Relaxed structures: SnPtS2Se2

In SnPtS2Se2, one Se atom in 12 (site 1 of 4) was replaced by P, As or Bi. All runs used one cell of 36 atoms, in which the atoms and the lattice relaxed.

P substituting for Se (site 1 of 4) in SnPtS2Se2 (P3m1), 1 in 12, spin-polarized, relaxed in r2SCAN+D3(BJ) (VASP):
{"group": "P31m", "cell": {"a": 6.384, "c": 22.767}, "sites": [["P", "1a", 0, 0, 0.643], ["Pt", "3c", 0, 0.6667, 0.1908], ["Pt", "3c", 0, 0.6704, 0.6859], ["S", "3c", 0, 0.3263, 0.7391], ["S", "3c", 0, 0.3302, 0.5092], ["S", "3c", 0, 0.3332, 0.2427], ["S", "3c", 0, 0.6656, 0.8657], ["Se", "1a", 0, 0, 0.1338], ["Se", "2b", "1/3", "2/3", 0.1338], ["Se", "2b", "1/3", "2/3", 0.6295], ["Se", "3c", 0, 0.3324, 0.0006], ["Se", "3c", 0, 0.6646, 0.3742], ["Sn", "1a", 0, 0, 0.4437], ["Sn", "1a", 0, 0, 0.9289], ["Sn", "2b", "1/3", "2/3", 0.4452], ["Sn", "2b", "1/3", "2/3", 0.9295]]}

P substituting for Se (site 1 of 4) in SnPtS2Se2 (P3m1), 1 in 12, spin-polarized, relaxed in PBE+D3(BJ) (VASP) (doubtful):
{"group": "P31m", "cell": {"a": 6.417, "c": 21.736}, "sites": [["P", "1a", 0, 0, 0.6372], ["Pt", "3c", 0, 0.6667, 0.1898], ["Pt", "3c", 0, 0.6715, 0.6842], ["S", "3c", 0, 0.3253, 0.7393], ["S", "3c", 0, 0.3287, 0.5158], ["S", "3c", 0, 0.333, 0.2438], ["S", "3c", 0, 0.6656, 0.8627], ["Se", "1a", 0, 0, 0.1305], ["Se", "2b", "1/3", "2/3", 0.1304], ["Se", "2b", "1/3", "2/3", 0.6261], ["Se", "3c", 0, 0.332, 0.0056], ["Se", "3c", 0, 0.6642, 0.3722], ["Sn", "1a", 0, 0, 0.4454], ["Sn", "1a", 0, 0, 0.9292], ["Sn", "2b", "1/3", "2/3", 0.4473], ["Sn", "2b", "1/3", "2/3", 0.93]]}

As substituting for Se (site 1 of 4) in SnPtS2Se2 (P3m1), 1 in 12, relaxed in r2SCAN+D3(BJ) (VASP):
{"group": "P31m", "cell": {"a": 6.402, "c": 22.593}, "sites": [["As", "1a", 0, 0, 0.6337], ["Pt", "3c", 0, 0.3331, 0.6862], ["Pt", "3c", 0, 0.3333, 0.1909], ["S", "3c", 0, 0.3348, 0.8651], ["S", "3c", 0, 0.6668, 0.243], ["S", "3c", 0, 0.6695, 0.5106], ["S", "3c", 0, 0.6797, 0.7392], ["Se", "1a", 0, 0, 0.1338], ["Se", "2b", "1/3", "2/3", 0.1337], ["Se", "2b", "1/3", "2/3", 0.6302], ["Se", "3c", 0, 0.3351, 0.3747], ["Se", "3c", 0, 0.668, 0.0006], ["Sn", "1a", 0, 0, 0.4446], ["Sn", "1a", 0, 0, 0.9282], ["Sn", "2b", "1/3", "2/3", 0.446], ["Sn", "2b", "1/3", "2/3", 0.9292]]}

As substituting for Se (site 1 of 4) in SnPtS2Se2 (P3m1), 1 in 12, relaxed in PBE+D3(BJ) (VASP):
{"group": "P31m", "cell": {"a": 6.433, "c": 21.701}, "sites": [["As", "1a", 0, 0, 0.6306], ["Pt", "3c", 0, 0.3332, 0.6864], ["Pt", "3c", 0, 0.3333, 0.1893], ["S", "3c", 0, 0.3352, 0.863], ["S", "3c", 0, 0.667, 0.2431], ["S", "3c", 0, 0.6715, 0.515], ["S", "3c", 0, 0.679, 0.7407], ["Se", "1a", 0, 0, 0.1302], ["Se", "2b", "1/3", "2/3", 0.1301], ["Se", "2b", "1/3", "2/3", 0.6284], ["Se", "3c", 0, 0.3363, 0.3716], ["Se", "3c", 0, 0.6685, 0.0058], ["Sn", "1a", 0, 0, 0.4444], ["Sn", "1a", 0, 0, 0.929], ["Sn", "2b", "1/3", "2/3", 0.4467], ["Sn", "2b", "1/3", "2/3", 0.9303]]}

Bi substituting for Se (site 1 of 4) in SnPtS2Se2 (P3m1), 1 in 12, relaxed in r2SCAN+D3(BJ) (VASP):
{"group": "P31m", "cell": {"a": 6.411, "c": 22.947}, "sites": [["Bi", "1a", 0, 0, 0.6272], ["Pt", "3c", 0, 0.3333, 0.1871], ["Pt", "3c", 0, 0.3361, 0.6993], ["S", "3c", 0, 0.334, 0.8676], ["S", "3c", 0, 0.6663, 0.5025], ["S", "3c", 0, 0.6667, 0.2383], ["S", "3c", 0, 0.6843, 0.7491], ["Se", "1a", 0, 0, 0.131], ["Se", "2b", "1/3", "2/3", 0.131], ["Se", "2b", "1/3", "2/3", 0.6417], ["Se", "3c", 0, 0.3334, 0.3687], ["Se", "3c", 0, 0.6676, 0.0009], ["Sn", "1a", 0, 0, 0.4382], ["Sn", "1a", 0, 0, 0.93], ["Sn", "2b", "1/3", "2/3", 0.4384], ["Sn", "2b", "1/3", "2/3", 0.9306]]}

Bi substituting for Se (site 1 of 4) in SnPtS2Se2 (P3m1), 1 in 12, relaxed in PBE+D3(BJ) (VASP):
{"group": "P31m", "cell": {"a": 6.447, "c": 21.99}, "sites": [["Bi", "1a", 0, 0, 0.3779], ["Pt", "3c", 0, 0.663, 0.3022], ["Pt", "3c", 0, 0.6666, 0.814], ["S", "3c", 0, 0.3158, 0.2507], ["S", "3c", 0, 0.3328, 0.492], ["S", "3c", 0, 0.3332, 0.7611], ["S", "3c", 0, 0.6662, 0.1345], ["Se", "1a", 0, 0, 0.8722], ["Se", "2b", "1/3", "2/3", 0.3616], ["Se", "2b", "1/3", "2/3", 0.8722], ["Se", "3c", 0, 0.3324, 0.9938], ["Se", "3c", 0, 0.6659, 0.6336], ["Sn", "1a", 0, 0, 0.0689], ["Sn", "1a", 0, 0, 0.5611], ["Sn", "2b", "1/3", "2/3", 0.0684], ["Sn", "2b", "1/3", "2/3", 0.5599]]}
